Computed properties of Cs2PbGe2Te4 (C2/m)

This crystal was modelled from Cs2PbSn2Te4 (C2/m) by replacing Sn by Ge.

VASP relaxed the cell in HSE06, with PBE PAW potentials (Ge_d, Te_GW, Cs_sv, Pb_d), a 500 eV cutoff, Gaussian smearing of 0.02 eV, 25% exact exchange screened at 0.2 1/Å, and energies, forces and stresses corrected to twice the k-points along each axis by r2SCAN's change. That geometry also served for r2SCAN-L (VASP). A copy was also relaxed with r2SCAN (VASP) and the machine-learned potential SevenNet-l3i5.

Computing times, on virtual CPUs of a shared AMD EPYC server
Method | k-points | One run
HSE06 (VASP) | 3×2×3 | 5.2 min on 16 CPUs
r2SCAN (VASP) | 6×3×6 | 4 min on 4 CPUs
r2SCAN-L (VASP) | 6×3×6 | 8 min on 2 CPUs
SevenNet-l3i5 | n/a | under 1 s on 1 CPU
One run is the wall time to compute the 9-atom cell from scratch, at fixed geometry with those k-points, plus any analysis of its bands, orbitals and charges, which differs between methods. Semilocal runs correct the energies, forces and stresses of HSE06 (VASP) for a coarse k-mesh, and a single run's time leaves them out.

Spin-orbit coupling is left out of the properties listed below, though the crystal holds Pb and Te. r2SCAN-L is an orbital-free form of r2SCAN, which takes the density's Laplacian in place of the kinetic energy density. r2SCAN-L typically makes a semiconductor's gap 0.8 eV too narrow. The HSE06 k-mesh is coarse, which can put its gap about 0.1 eV off.

The crystal is monoclinic, C2/m (No. 12), with a = 18.555 Å, b = 4.308 Å, c = 9.576 Å, β = 116.8°. Its sites are Ge 4i (0.7023, 0, 0.043); Te 4i (0.1908, 0, 0.227), 4i (0.4484, 0, 0.193); Cs 4i (0.1199, 0, 0.543); Pb 2a (0, 0, 0).

Band gap (eV): HSE06 gives 0.99, r2SCAN gives 0.73, r2SCAN-L gives 0.72
Formation energy (eV/atom): HSE06 gives −0.554, r2SCAN gives −0.601, SevenNet-l3i5 gives −0.541
Volume per atom (Å³): HSE06 gives 37.96, r2SCAN gives 37.97, SevenNet-l3i5 gives 38.56
Bulk modulus (GPa): SevenNet-l3i5 gives 19

In HSE06 the gap is indirect.

At 0 K, SevenNet-l3i5 finds no imaginary vibration in a supercell of 36 atoms.